Relaxed structures: Pb2SSe

In Pb2SSe, every Pb atom was replaced by Sn or Hg. Each began in the structure of Pb2SSe, and the atoms and the lattice relaxed within its symmetry.

Pb2SSe (R-3m), relaxed in LDA (CP2K):
{"group": "R-3m", "cell": {"a": 4.178, "c": 20.45}, "sites": [["Pb", "6c", 0, 0, 0.2468], ["S", "3b", 0, 0, 0.5], ["Se", "3a", 0, 0, 0]]}

Sn2SSe (R-3m), relaxed in PBE (VASP):
{"group": "R-3m", "cell": {"a": 4.212, "c": 20.62}, "sites": [["S", "3b", 0, 0, 0.5], ["Se", "3a", 0, 0, 0], ["Sn", "6c", 0, 0, 0.2466]]}

Hg2SSe (R-3m), held on the lattice of Pb2SSe, relaxed in PBE (VASP):
{"group": "R-3m", "cell": {"a": 4.322, "c": 21.173}, "sites": [["Hg", "6c", 0, 0, 0.247], ["S", "3b", 0, 0, 0.5], ["Se", "3a", 0, 0, 0]]}

Hg2SSe (R-3m), held on the lattice of Pb2SSe, relaxed in LDA (CP2K):
{"group": "R-3m", "cell": {"a": 4.177, "c": 20.444}, "sites": [["Hg", "6c", 0, 0, 0.247], ["S", "3b", 0, 0, 0.5], ["Se", "3a", 0, 0, 0]]}
